Monoclinic Cu3AgZn2Si2Te8 from first principles

This crystal was modelled from Cu2ZnSiTe4 (I-42m) by replacing 25% of the Cu by Ag in an ordered pattern.

How was it computed?
Structure relaxed by PBEsol in the program VASP. Also run on that structure: the hybrid HSE06 (VASP).

Computing times, on virtual CPUs of a shared AMD EPYC server
Method | k-points | One run
PBEsol (VASP) | 4×4×3 | 2.8 min on 6 CPUs
r2SCAN (VASP) | 4×4×3 | 5.4 min on 8 CPUs
HSE06 (VASP) | 2×2×2 | 5.2 min on 8 CPUs
B3PW91 (VASP) | 2×2×2 | 5.3 min on 8 CPUs
One run is the wall time to compute the 16-atom cell from scratch, at fixed geometry with those k-points, plus any analysis of its bands, orbitals and charges, which differs between methods.

Spin-orbit coupling is left out of the properties listed below, though the crystal holds Te.

Where are the atoms?
The crystal is monoclinic (C2). Its primitive cell in extended XYZ format, in Å:
16
Lattice="2.994 2.9941 -5.9632 2.994 2.9941 5.9632 5.9982 -5.9983 0" pbc="T T T"
Si 8.967 -2.988 -0.002
Si 3.025 -3.015 -0.002
Ag 5.991 2.992 -2.975
Cu 8.99 -0.008 2.975
Cu 8.99 -0.008 -2.947
Cu 5.991 2.992 2.942
Zn 11.953 0.003 0
Zn 6.027 -0.019 0
Te 4.374 1.467 -1.466
Te 7.445 -1.463 4.383
Te 7.458 -4.382 1.495
Te 7.544 1.536 1.556
Te 7.54 -1.547 -1.58
Te 4.613 1.522 4.497
Te 10.436 -1.552 1.556
Te 4.533 -1.622 1.495

What does the calculation predict?
Band gap (eV): PBEsol gives 0.16, HSE06 gives 0.98
Formation energy (eV/atom): PBEsol gives −0.124
Volume per atom (Å³): PBEsol gives 26.77

The PBEsol gap is so narrow that the bands may be crossed or inverted. The hybrid B3PW91 in the program VASP disagrees on the band gap, giving 1.34 eV. Local-orbital PBEsol in the program SIESTA disagrees on the formation energy, giving 0.004 eV/atom.

What is known of its stability?
At 0 K, the machine-learned potential SevenNet-l3i5 finds no imaginary vibration at the zone centre. Its PBEsol energy of mixing from Cu2ZnSiTe4 and Ag2ZnSiTe4 in the I-42m structure is +4 meV/atom.